Relaxed structures: InGaAl2O6

In InGaAl2O6, one In atom in 4 was replaced by Ti, Cd or Sn. All runs used one cell of 40 atoms, in which the atoms and the lattice relaxed.

InGaAl2O6 (R-3), relaxed in HSE06:
{"group": "R-3", "cell": {"a": 5.071, "c": 14.119}, "sites": [["Al", "6c", 0, 0, 0.3112], ["Ga", "3b", 0, 0, 0.5], ["In", "3a", 0, 0, 0], ["O", "18f", 0.0239, 0.308, 0.4072]]}

Ti substituting for In in InGaAl2O6 (R-3), 1 in 4, spin-polarized, relaxed in r2SCAN:
{"group": "R-3", "cell": {"a": 10.11, "c": 14.067}, "sites": [["Al", "6c", 0, 0, 0.31], ["Al", "18f", 0.0038, 0.5022, 0.6896], ["Ga", "3b", 0, 0, 0.5], ["Ga", "9d", 0, 0.5, 0.5], ["In", "9e", 0, 0.5, 0], ["O", "18f", 0.0119, 0.654, 0.5926], ["O", "18f", 0.0133, 0.1841, 0.9272], ["O", "18f", 0.0135, 0.1557, 0.5925], ["O", "18f", 0.0247, 0.8444, 0.7415], ["Ti", "3a", 0, 0, 0]]}

Ti substituting for In in InGaAl2O6 (R-3), 1 in 4, spin-polarized, relaxed in PBEsol:
{"group": "R-3", "cell": {"a": 10.123, "c": 14.134}, "sites": [["Al", "6c", 0, 0, 0.3107], ["Al", "18f", 0.004, 0.5025, 0.689], ["Ga", "3b", 0, 0, 0.5], ["Ga", "9d", 0, 0.5, 0.5], ["In", "9e", 0, 0.5, 0], ["O", "18f", 0.0119, 0.6537, 0.5929], ["O", "18f", 0.0134, 0.1823, 0.9273], ["O", "18f", 0.0134, 0.1555, 0.5925], ["O", "18f", 0.0251, 0.8441, 0.7413], ["Ti", "3a", 0, 0, 0]]}

Ti substituting for In in InGaAl2O6 (R-3), 1 in 4, spin-polarized, relaxed in r2SCAN+rVV10:
{"group": "R-3", "cell": {"a": 10.093, "c": 14.009}, "sites": [["Al", "6c", 0, 0, 0.3096], ["Al", "18f", 0.0038, 0.5023, 0.69], ["Ga", "3b", 0, 0, 0.5], ["Ga", "9d", 0, 0.5, 0.5], ["In", "9e", 0, 0.5, 0], ["O", "18f", 0.0118, 0.6542, 0.5924], ["O", "18f", 0.0133, 0.1839, 0.9268], ["O", "18f", 0.0135, 0.1559, 0.5921], ["O", "18f", 0.0244, 0.8443, 0.7417], ["Ti", "3a", 0, 0, 0]]}

Cd substituting for In in InGaAl2O6 (R-3), 1 in 4, spin-polarized, relaxed in r2SCAN:
{"group": "R-3", "cell": {"a": 10.175, "c": 14.12}, "sites": [["Al", "6c", 0, 0, 0.3107], ["Al", "18f", 0.0002, 0.4997, 0.6892], ["Cd", "3a", 0, 0, 0], ["Ga", "3b", 0, 0, 0.5], ["Ga", "9d", 0, 0.5, 0.5], ["In", "9e", 0, 0.5, 0], ["O", "18f", 0.0122, 0.654, 0.5925], ["O", "18f", 0.0122, 0.154, 0.5927], ["O", "18f", 0.0133, 0.197, 0.9251], ["O", "18f", 0.0239, 0.8456, 0.741]]}

Cd substituting for In in InGaAl2O6 (R-3), 1 in 4, spin-polarized, relaxed in PBEsol:
{"group": "R-3", "cell": {"a": 10.188, "c": 14.184}, "sites": [["Al", "6c", 0, 0, 0.3113], ["Al", "18f", 0.0004, 0.4998, 0.6886], ["Cd", "3a", 0, 0, 0], ["Ga", "3b", 0, 0, 0.5], ["Ga", "9d", 0, 0.5, 0.5], ["In", "9e", 0, 0.5, 0], ["O", "18f", 0.0119, 0.6537, 0.5926], ["O", "18f", 0.012, 0.1538, 0.5927], ["O", "18f", 0.0138, 0.1968, 0.9253], ["O", "18f", 0.024, 0.8453, 0.7409]]}

Cd substituting for In in InGaAl2O6 (R-3), 1 in 4, spin-polarized, relaxed in r2SCAN+rVV10:
{"group": "R-3", "cell": {"a": 10.157, "c": 14.063}, "sites": [["Al", "6c", 0, 0, 0.3102], ["Al", "18f", 0.0002, 0.4997, 0.6896], ["Cd", "3a", 0, 0, 0], ["Ga", "3b", 0, 0, 0.5], ["Ga", "9d", 0, 0.5, 0.5], ["In", "9e", 0, 0.5, 0], ["O", "18f", 0.0121, 0.6541, 0.5922], ["O", "18f", 0.0122, 0.1542, 0.5924], ["O", "18f", 0.0132, 0.1966, 0.9249], ["O", "18f", 0.0237, 0.8455, 0.7413]]}

Cd substituting for In in InGaAl2O6 (R-3), 1 in 4, spin-polarized, relaxed in HSE06:
{"group": "R-3", "cell": {"a": 10.154, "c": 14.154}, "sites": [["Al", "6c", 0, 0, 0.3115], ["Al", "18f", 0.0001, 0.4996, 0.6884], ["Cd", "3a", 0, 0, 0], ["Ga", "3b", 0, 0, 0.5], ["Ga", "9d", 0, 0.5, 0.5], ["In", "9e", 0, 0.5, 0], ["O", "18f", 0.0121, 0.6538, 0.5928], ["O", "18f", 0.0121, 0.1538, 0.593], ["O", "18f", 0.0133, 0.1969, 0.9255], ["O", "18f", 0.024, 0.8454, 0.7406]]}

Sn substituting for In in InGaAl2O6 (R-3), 1 in 4, relaxed in r2SCAN:
{"group": "R-3", "cell": {"a": 10.197, "c": 14.153}, "sites": [["Al", "6c", 0, 0, 0.311], ["Al", "18f", 0.0022, 0.5011, 0.3104], ["Ga", "3b", 0, 0, 0.5], ["Ga", "9d", 0, 0.5, 0.5], ["In", "9e", 0, 0.5, 0], ["O", "18f", 0.0109, 0.1901, 0.9252], ["O", "18f", 0.0117, 0.1536, 0.5923], ["O", "18f", 0.0128, 0.6536, 0.5934], ["O", "18f", 0.0253, 0.8457, 0.7402], ["Sn", "3a", 0, 0, 0]]}

Sn substituting for In in InGaAl2O6 (R-3), 1 in 4, relaxed in PBEsol:
{"group": "R-3", "cell": {"a": 10.212, "c": 14.226}, "sites": [["Al", "6c", 0, 0, 0.3117], ["Al", "18f", 0.0022, 0.5011, 0.3111], ["Ga", "3b", 0, 0, 0.5], ["Ga", "9d", 0, 0.5, 0.5], ["In", "9e", 0, 0.5, 0], ["O", "18f", 0.0111, 0.1892, 0.9254], ["O", "18f", 0.0115, 0.1534, 0.5924], ["O", "18f", 0.0126, 0.6532, 0.5936], ["O", "18f", 0.0255, 0.8453, 0.7402], ["Sn", "3a", 0, 0, 0]]}

Sn substituting for In in InGaAl2O6 (R-3), 1 in 4, relaxed in r2SCAN+rVV10:
{"group": "R-3", "cell": {"a": 10.181, "c": 14.091}, "sites": [["Al", "6c", 0, 0, 0.3105], ["Al", "18f", 0.0022, 0.5011, 0.3099], ["Ga", "3b", 0, 0, 0.5], ["Ga", "9d", 0, 0.5, 0.5], ["In", "9e", 0, 0.5, 0], ["O", "18f", 0.0107, 0.1898, 0.9249], ["O", "18f", 0.0115, 0.1537, 0.592], ["O", "18f", 0.0127, 0.6538, 0.5932], ["O", "18f", 0.0251, 0.8456, 0.7405], ["Sn", "3a", 0, 0, 0]]}

Sn substituting for In in InGaAl2O6 (R-3), 1 in 4, relaxed in HSE06:
{"group": "R-3", "cell": {"a": 10.177, "c": 14.19}, "sites": [["Al", "6c", 0, 0, 0.3118], ["Al", "18f", 0.0022, 0.501, 0.3112], ["Ga", "3b", 0, 0, 0.5], ["Ga", "9d", 0, 0.5, 0.5], ["In", "9e", 0, 0.5, 0], ["O", "18f", 0.0111, 0.1896, 0.9256], ["O", "18f", 0.0116, 0.1535, 0.5926], ["O", "18f", 0.0126, 0.6535, 0.5939], ["O", "18f", 0.0253, 0.8455, 0.7398], ["Sn", "3a", 0, 0, 0]]}
